Relaxed structures: Ga3AlN4

One point defect at a time was put into Ga3AlN4: Al vacancy; Ga-on-Al antisite; Ga vacancy. The perfect cell has 32 atoms. Its lattice was held, and the atoms relaxed.

A neutral Al vacancy in Ga3AlN4 (P-43m), 32-atom cell, spin-polarized, relaxed in PBE (Quantum ESPRESSO):
{"group": "I-43m", "cell": {"a": 9.028}, "sites": [["Al", "6b", 0, 0, 0.5], ["Ga", "24g", 0.003, 0.2506, 0.2506], ["N", "8c", 0.138, 0.138, 0.862], ["N", "24g", 0.1217, 0.1217, 0.3783]]}

A neutral Ga-on-Al antisite in Ga3AlN4 (P-43m), 32-atom cell, relaxed in PBE (Quantum ESPRESSO):
{"group": "I-43m", "cell": {"a": 9.028}, "sites": [["Al", "6b", 0, 0, 0.5], ["Ga", "2a", 0, 0, 0], ["Ga", "24g", 0.0001, 0.2508, 0.2508], ["N", "8c", 0.1256, 0.1256, 0.8744], ["N", "24g", 0.1218, 0.1218, 0.3777]]}

A neutral Ga vacancy in Ga3AlN4 (P-43m), 32-atom cell, spin-polarized, relaxed in PBE (Quantum ESPRESSO):
{"group": "I-42m", "cell": {"a": 9.028, "c": 9.028}, "sites": [["Al", "8i", 0.2489, 0.2489, 0.997], ["Ga", "2a", 0, 0, 0], ["Ga", "4c", 0, 0.5, 0], ["Ga", "16j", 0.0025, 0.2496, 0.2508], ["N", "8i", 0.1275, 0.1275, 0.1217], ["N", "8i", 0.1402, 0.1402, 0.634], ["N", "16j", 0.1269, 0.3722, 0.8778]]}
